Relaxed structures: TaNbC2

One point defect at a time was put into TaNbC2: Ta vacancy (3-fold site); Ta interstitial. The perfect cell has 36 atoms. Its lattice was held, and the atoms relaxed.

TaNbC2 (P31m), relaxed in r2SCAN:
{"group": "P31m", "cell": {"a": 5.306, "c": 6.0}, "sites": [["C", "3c", 0, 0.4006, 0.9954], ["C", "3c", 0, 0.4068, 0.5037], ["Nb", "1a", 0, 0, 0.4839], ["Nb", "2b", "1/3", "2/3", 0.2501], ["Ta", "1a", 0, 0, 0.0184], ["Ta", "2b", "1/3", "2/3", 0.7501]]}

TaNbC2 (P31m), relaxed in PBEsol:
{"group": "P31m", "cell": {"a": 5.251, "c": 5.991}, "sites": [["C", "3c", 0, 0.4049, 0.9969], ["C", "3c", 0, 0.41, 0.5022], ["Nb", "1a", 0, 0, 0.487], ["Nb", "2b", "1/3", "2/3", 0.25], ["Ta", "1a", 0, 0, 0.0152], ["Ta", "2b", "1/3", "2/3", 0.7501]]}

A neutral Ta vacancy (3-fold site) in TaNbC2 (P31m), 36-atom cell, relaxed in r2SCAN:
{"group": "R3m", "cell": {"a": 9.191, "c": 18.0}, "sites": [["C", "9b", 0.0086, 0.5043, 0.6678], ["C", "9b", 0.0562, 0.5281, 0.0009], ["C", "9b", 0.0607, 0.5304, 0.3328], ["C", "9b", 0.0651, 0.5326, 0.1678], ["C", "9b", 0.0675, 0.5337, 0.5013], ["C", "9b", 0.0702, 0.5351, 0.8309], ["Nb", "3a", 0, 0, 0.1759], ["Nb", "3a", 0, 0, 0.4978], ["Nb", "3a", 0, 0, 0.8219], ["Nb", "18c", 0.0018, 0.3301, 0.2504], ["Ta", "3a", 0, 0, 0.3315], ["Ta", "3a", 0, 0, 0.6705], ["Ta", "18c", 0.0034, 0.3336, 0.4168]]}

A neutral Ta vacancy (3-fold site) in TaNbC2 (P31m), 36-atom cell, relaxed in PBEsol:
{"group": "R3m", "cell": {"a": 9.096, "c": 17.973}, "sites": [["C", "9b", 0.0026, 0.5013, 0.6675], ["C", "9b", 0.0551, 0.5275, 0.0007], ["C", "9b", 0.0585, 0.5292, 0.3328], ["C", "9b", 0.0617, 0.5309, 0.1678], ["C", "9b", 0.0642, 0.5321, 0.501], ["C", "9b", 0.0672, 0.5336, 0.8315], ["Nb", "3a", 0, 0, 0.175], ["Nb", "3a", 0, 0, 0.4988], ["Nb", "3a", 0, 0, 0.8224], ["Nb", "18c", 0.0019, 0.3305, 0.2502], ["Ta", "3a", 0, 0, 0.3317], ["Ta", "3a", 0, 0, 0.67], ["Ta", "18c", 0.0031, 0.3335, 0.417]]}

A neutral Ta interstitial in TaNbC2 (P31m), 36-atom cell, relaxed in r2SCAN:
{"group": "R3m", "cell": {"a": 9.191, "c": 18.0}, "sites": [["C", "9b", 0.0673, 0.5336, 0.1608], ["C", "9b", 0.074, 0.537, 0.9901], ["C", "9b", 0.0931, 0.5465, 0.334], ["C", "9b", 0.0992, 0.5496, 0.8201], ["C", "9b", 0.1046, 0.5523, 0.4933], ["C", "9b", 0.1085, 0.5543, 0.6568], ["Nb", "3a", 0, 0, 0.2062], ["Nb", "3a", 0, 0, 0.4826], ["Nb", "3a", 0, 0, 0.9134], ["Nb", "18c", 0.0002, 0.3317, 0.9085], ["Ta", "3a", 0, 0, 0.061], ["Ta", "3a", 0, 0, 0.3456], ["Ta", "3a", 0, 0, 0.6227], ["Ta", "3a", 0, 0, 0.7663], ["Ta", "18c", 0.0008, 0.3288, 0.4091]]}

A neutral Ta interstitial in TaNbC2 (P31m), 36-atom cell, relaxed in PBEsol:
{"group": "R3m", "cell": {"a": 9.096, "c": 17.973}, "sites": [["C", "9b", 0.0652, 0.5326, 0.1673], ["C", "9b", 0.0718, 0.5359, 0.9969], ["C", "9b", 0.0917, 0.5459, 0.3396], ["C", "9b", 0.0994, 0.5497, 0.8271], ["C", "9b", 0.1045, 0.5523, 0.5001], ["C", "9b", 0.1086, 0.5543, 0.6632], ["Nb", "3a", 0, 0, 0.2143], ["Nb", "3a", 0, 0, 0.4887], ["Nb", "3a", 0, 0, 0.9197], ["Nb", "18c", 0.0002, 0.3322, 0.9152], ["Ta", "3a", 0, 0, 0.069], ["Ta", "3a", 0, 0, 0.3526], ["Ta", "3a", 0, 0, 0.6276], ["Ta", "3a", 0, 0, 0.7711], ["Ta", "18c", 0.0002, 0.3293, 0.4157]]}
